In3Ga3As2P4 (Pmm2)

This crystal was built from In3Ga3As2Sb4 (Pmm2; itself made from GaSb by substitution) by replacing Sb by P.

We optimised the atoms and lattice with plane-wave r2SCAN in our DFT code, keeping the symmetry. We then ran the hybrid HSE06 (our DFT code) on the result.

Computing times, on virtual CPUs of a shared AMD EPYC server
Method | k-points | One run
r2SCAN (our DFT code) | 6×6×2 | 2.2 min on 1 CPU
B1WC (VASP) | 3×3×1 | not given
HSE06 (our DFT code) | 6×6×2 | 4.1 min on 4 CPUs
One run is the wall time to compute the 12-atom cell from scratch, at fixed geometry with those k-points, plus any analysis of its bands, orbitals and charges, which differs between methods.

The formation energy's elemental references include orthorhombic P. For the thermal conductivity, force constants were fitted to randomly displaced supercells, with k-meshes of their own, for the phonons' Boltzmann equation with three-phonon, four-phonon and isotope scattering. The crystal is perfect, ordered and at its 0 K volume, and conduction and scattering by electrons are left out. With r2SCAN or PBEsol, half of about 90 measured crystals came within a fifth and nine in ten within a factor of 2, not counting the softest and most anharmonic, for which no value is given. A random alloy can conduct several times less than an ordered one, and tens of times less if its masses differ widely. A learned potential lacks long-range dipole forces, and is typically 10 to 25% from DFT.

Band gap (eV): r2SCAN gives 0.99, HSE06 gives 1.35
Formation energy (eV/atom): r2SCAN gives −0.409
Volume per atom (Å³): r2SCAN gives 23.75
Mean lattice thermal conductivity at 300 K (W/(m K)): r2SCAN gives 21.06

In r2SCAN the gap is direct; the valence edge is mainly As p and P p; the conduction edge is mainly Ga s and P s. LDA in the program GPAW disagrees on the band gap, giving 0.36 eV. Local-orbital PBEsol in the program GPAW disagrees on the band gap, giving 0.51 eV.

At 0 K, r2SCAN finds no imaginary vibration at the zone centre.

data_In3Ga3As2P4
_symmetry_space_group_name_H-M 'Pmm2'
_symmetry_Int_Tables_number 25
_cell_length_a 4.054
_cell_length_b 4.054
_cell_length_c 17.339
_cell_angle_alpha 90
_cell_angle_beta 90
_cell_angle_gamma 90
loop_
_atom_site_label
_atom_site_fract_x
_atom_site_fract_y
_atom_site_fract_z
Ga1 0.5 0.5 0.1712
Ga2 0 0 0.3216
Ga3 0 0 0.6699
As1 0.5 0 0.4017
As2 0 0.5 0.5898
In1 0 0 0.0085
In2 0.5 0.5 0.4957
In3 0.5 0.5 0.8331
P1 0.5 0 0.0969
P2 0 0.5 0.2464
P3 0.5 0 0.7445
P4 0 0.5 0.9208